Relaxed structures: MgIn2Se4

In MgIn2Se4, every In atom was replaced by Sc, Ga or Tl. Each began in the structure of MgIn2Se4, and the atoms and the lattice relaxed within its symmetry.

MgIn2Se4 (P-42m), relaxed in HSE06 (VASP):
{"group": "P-42m", "cell": {"a": 5.818, "c": 5.953}, "sites": [["In", "2f", 0, 0.5, 0.5], ["Mg", "1a", 0, 0, 0], ["Se", "4n", 0.2651, 0.2651, 0.2329]]}

MgIn2Se4 (P-42m), relaxed in MS-B86bl (VASP):
{"group": "P-42m", "cell": {"a": 5.875, "c": 6.064}, "sites": [["In", "2f", 0, 0.5, 0.5], ["Mg", "1a", 0, 0, 0], ["Se", "4n", 0.2635, 0.2635, 0.2359]]}

MgSc2Se4 (P-42m), relaxed in PBEsol (VASP):
{"group": "P-42m", "cell": {"a": 5.829, "c": 5.829}, "sites": [["Mg", "1a", 0, 0, 0], ["Sc", "2f", 0, 0.5, 0.5], ["Se", "4n", 0.2627, 0.2627, 0.2407]]}

MgSc2Se4 (P-42m), relaxed in r2SCAN (VASP):
{"group": "P-42m", "cell": {"a": 5.908, "c": 5.885}, "sites": [["Mg", "1a", 0, 0, 0], ["Sc", "2f", 0, 0.5, 0.5], ["Se", "4n", 0.2566, 0.2566, 0.2443]]}

MgSc2Se4 (P-42m), relaxed in MS-B86bl (VASP):
{"group": "P-42m", "cell": {"a": 5.991, "c": 5.988}, "sites": [["Mg", "1a", 0, 0, 0], ["Sc", "2f", 0, 0.5, 0.5], ["Se", "4n", 0.2533, 0.2533, 0.2483]]}

MgGa2Se4 (P-42m), relaxed in MS-B86bl (VASP):
{"group": "P-42m", "cell": {"a": 5.548, "c": 5.969}, "sites": [["Ga", "2f", 0, 0.5, 0.5], ["Mg", "1a", 0, 0, 0], ["Se", "4n", 0.2673, 0.2673, 0.2548]]}

MgTl2Se4 (P-42m), relaxed in HSE06 (VASP):
{"group": "P-42m", "cell": {"a": 5.938, "c": 5.912}, "sites": [["Mg", "1a", 0, 0, 0], ["Se", "4n", 0.2655, 0.2655, 0.2228], ["Tl", "2f", 0, 0.5, 0.5]]}

MgTl2Se4 (P-42m), relaxed in PBEsol (VASP):
{"group": "P-42m", "cell": {"a": 5.907, "c": 5.756}, "sites": [["Mg", "1a", 0, 0, 0], ["Se", "4n", 0.2731, 0.2731, 0.2116], ["Tl", "2f", 0, 0.5, 0.5]]}

MgTl2Se4 (P-42m), relaxed in MS-B86bl (VASP):
{"group": "P-42m", "cell": {"a": 6.012, "c": 5.994}, "sites": [["Mg", "1a", 0, 0, 0], ["Se", "4n", 0.2639, 0.2639, 0.2249], ["Tl", "2f", 0, 0.5, 0.5]]}

MgGa2Se4 (P-42m), held on the lattice of MgIn2Se4, relaxed in HSE06 (VASP):
{"group": "P-42m", "cell": {"a": 5.818, "c": 5.954}, "sites": [["Ga", "2f", 0, 0.5, 0.5], ["Mg", "1a", 0, 0, 0], ["Se", "4n", 0.2595, 0.2595, 0.2621]]}

MgGa2Se4 (P-42m), held on the lattice of MgIn2Se4, relaxed in PBEsol (VASP):
{"group": "P-42m", "cell": {"a": 5.776, "c": 5.842}, "sites": [["Ga", "2f", 0, 0.5, 0.5], ["Mg", "1a", 0, 0, 0], ["Se", "4n", 0.2652, 0.2652, 0.2557]]}

MgGa2Se4 (P-42m), held on the lattice of MgIn2Se4, relaxed in r2SCAN (VASP):
{"group": "P-42m", "cell": {"a": 5.817, "c": 5.932}, "sites": [["Ga", "2f", 0, 0.5, 0.5], ["Mg", "1a", 0, 0, 0], ["Se", "4n", 0.2605, 0.2605, 0.2603]]}

MgGa2Se4 (P-42m), held on the lattice of MgIn2Se4, relaxed in MS-B86bl (VASP):
{"group": "P-42m", "cell": {"a": 5.872, "c": 6.062}, "sites": [["Ga", "2f", 0, 0.5, 0.5], ["Mg", "1a", 0, 0, 0], ["Se", "4n", 0.2587, 0.2587, 0.264]]}
